Relaxed structures from a DFT study of C on Ti's site in SrTiO3 (Pm-3m)

They can include metastable forms and reference structures, such as a clean host or a free molecule. Learned potentials proposed many of the starting structures, and made any amorphous part.

A periodic cell (CO36Sr12Ti11, charge +3, atomic moments summing to 0.9 μB), relaxed in r2SCAN:
60
Lattice="3.9067 7.8133 3.9067 3.9067 3.9067 -7.8133 -3.9067 7.8133 -3.9067" pbc="T T T"
O 0.08 9.812 -9.815
O 0.823 12.732 -9.834
O 2.283 13.773 -7.998
O 1.95 9.911 -7.867
O 2.086 5.837 -7.832
Sr -0.013 7.808 -7.781
Sr -0.053 11.63 -7.691
Sr 4.045 15.764 -7.644
O 0.034 13.629 -6.008
Ti 1.8 5.815 -5.862
O 1.926 7.79 -5.946
O 3.95 9.574 -5.894
O 0.028 9.78 -5.894
O 2.066 11.722 -5.924
O 5.779 11.665 -5.883
O 1.959 15.62 -5.875
Ti -1.962 9.713 -5.827
Ti 1.962 9.723 -5.835
Ti 5.855 9.818 -5.842
O 3.938 13.738 -5.759
Ti 2.009 13.647 -5.746
O 3.91 5.934 -5.633
O -2.038 9.683 -4.071
O 1.871 5.882 -3.952
O 2.002 17.598 -3.986
Sr 0.07 3.864 -3.9
O -1.919 6.003 -3.877
Sr 0.01 7.858 -3.917
O 5.846 9.701 -3.944
O 1.93 9.767 -3.905
Sr -0.004 11.64 -3.91
Sr 3.886 11.675 -3.902
O 1.87 13.594 -3.934
Sr 3.945 7.819 -3.844
O 3.858 13.592 -2.06
O 1.982 15.571 -2.094
O 1.867 3.919 -2.022
Ti 1.996 5.84 -1.964
O 5.894 11.728 -2.016
O -1.826 3.91 -1.943
Ti -1.859 5.704 -1.891
O -0.019 6.069 -1.946
O 2.004 7.825 -1.925
O -0.271 9.592 -1.945
Ti 2.071 9.758 -1.9
O 3.9 9.821 -1.93
Ti 5.962 9.763 -1.928
O 1.836 11.696 -1.905
O -0.02 13.677 -1.931
Ti 1.898 13.66 -1.904
O -1.655 11.365 -1.847
C -1.237 10.239 -1.365
O 2.009 5.731 0
Sr 0.06 7.761 0.044
Sr 3.957 7.781 -0.03
O 1.833 9.771 -0.007
Sr 0.114 3.78 0.056
O 3.872 9.669 1.787
Ti 1.982 9.717 1.976
Sr 3.851 7.761 3.776

A periodic cell (CO36Sr12Ti11), relaxed in r2SCAN:
60
Lattice="3.9067 7.8133 3.9067 3.9067 3.9067 -7.8133 -3.9067 7.8133 -3.9067" pbc="T T T"
O 0.016 10.027 -9.76
Sr 0.114 11.832 -7.875
O 1.908 5.949 -7.828
O 1.921 9.846 -7.836
Sr 3.986 7.734 -7.725
O 1.938 13.738 -7.667
Ti -1.91 9.774 -5.992
O 3.778 5.708 -5.877
Ti 2.01 5.789 -5.916
O 5.746 7.952 -5.925
Ti 1.973 9.788 -5.886
O 3.866 9.932 -5.852
Ti 1.981 13.675 -5.888
O 5.672 15.651 -5.928
O 2.02 7.833 -5.837
O -0.024 9.668 -5.835
O 1.8 11.732 -5.818
O 3.903 13.558 -5.799
O 2.108 15.681 -5.726
Sr 0.172 7.648 -4.088
Sr 4.021 7.684 -4.056
O 1.939 2.085 -3.888
O 1.917 5.765 -3.881
O -1.945 5.964 -3.872
Sr -3.861 7.817 -3.934
O 5.838 9.728 -3.879
O 1.917 9.802 -3.887
Sr 0.019 11.727 -3.895
Sr 3.892 11.727 -3.93
Sr 3.932 15.576 -3.893
O 1.89 13.651 -3.842
O -1.817 9.596 -3.633
C -1.301 9.19 -2.523
O -0.25 9.784 -2.054
Ti -1.923 5.725 -1.993
O 1.742 7.818 -2.017
O -1.687 8.077 -1.998
Ti 2.08 9.692 -1.996
Ti 5.95 9.771 -2.027
O 5.634 11.695 -2.017
Ti 1.947 13.649 -1.969
O 3.839 13.728 -1.954
O 1.848 15.678 -1.968
O 0.012 2.098 -1.879
O -0.036 5.724 -1.93
Ti 1.977 5.845 -1.947
O 3.865 6.013 -1.924
O 3.886 9.609 -1.926
O 1.922 11.674 -1.877
O -0.015 13.645 -1.905
O 2.046 3.897 -1.745
Sr -0.102 11.602 -0.125
O 1.936 6.023 0.003
Sr 0.01 7.811 0.009
Sr 3.935 7.769 0.006
O 1.883 9.708 -0.011
Sr 3.906 11.713 -0.036
Ti 1.968 5.816 1.913
O 2.057 7.867 2.047
Ti 1.96 9.702 1.951

A periodic cell (CO36Sr12Ti11, charge +3, net moment 1 μB), relaxed in DD-RSH-CAM:
60
Lattice="3.9067 7.8133 3.9067 3.9067 3.9067 -7.8133 -3.9067 7.8133 -3.9067" pbc="T T T"
Ti 1.859 9.644 -9.758
O 0.02 9.816 -9.768
O 1.91 7.826 -9.716
C 1.33 12.926 -9.305
O 1.801 13.329 -8.199
Sr 3.778 7.888 -7.905
O 1.903 9.825 -7.83
Sr -0.17 11.571 -7.636
O 2.035 15.543 -6.069
Ti -2.01 9.7 -6.049
O 3.929 13.614 -5.977
Ti 1.801 5.828 -5.877
O 2.092 7.776 -5.897
O 3.949 9.838 -5.94
O 0.054 13.651 -5.88
O 4.093 5.519 -5.787
O 0.021 5.967 -5.836
O 5.687 7.823 -5.774
Ti 1.964 9.762 -5.835
O 1.958 11.719 -5.827
O -0.02 9.728 -5.739
Ti 1.932 13.673 -5.721
O -1.982 7.869 -5.647
O 5.893 9.784 -3.98
Sr 0.139 11.756 -3.965
O 1.96 5.83 -3.903
Sr 3.838 7.734 -3.891
Sr 0.03 7.822 -3.86
O 2.073 9.734 -3.943
Sr 3.887 11.69 -3.918
Sr 7.731 11.679 -3.939
O 5.848 13.634 -3.888
O 1.996 13.786 -3.925
Sr 3.916 15.597 -3.9
O 1.957 17.443 -3.907
O -1.882 10.935 -2.851
O -2.007 8.061 -2.126
Ti 5.825 9.739 -2.118
Ti 1.901 5.834 -1.976
Ti 1.951 9.738 -1.984
O 4.019 9.671 -1.98
O 0.234 9.827 -1.962
O 2.109 11.789 -1.994
O 0.026 13.597 -1.978
O 1.968 3.858 -1.929
O -0.016 5.887 -1.935
O 2 7.774 -1.93
O 5.789 11.692 -1.946
Ti 1.883 13.643 -1.854
O 0.054 1.997 -1.797
Sr -0.058 7.837 -0.096
Sr 3.853 7.802 -0.099
Sr -0.026 11.611 -0.091
O 1.998 5.83 -0.005
O 2.102 9.819 0.041
Sr 3.883 11.702 -0.049
O 1.95 13.634 0.026
Ti 1.911 6.015 1.849
O 2.04 7.838 1.898
Ti 1.921 9.753 1.906
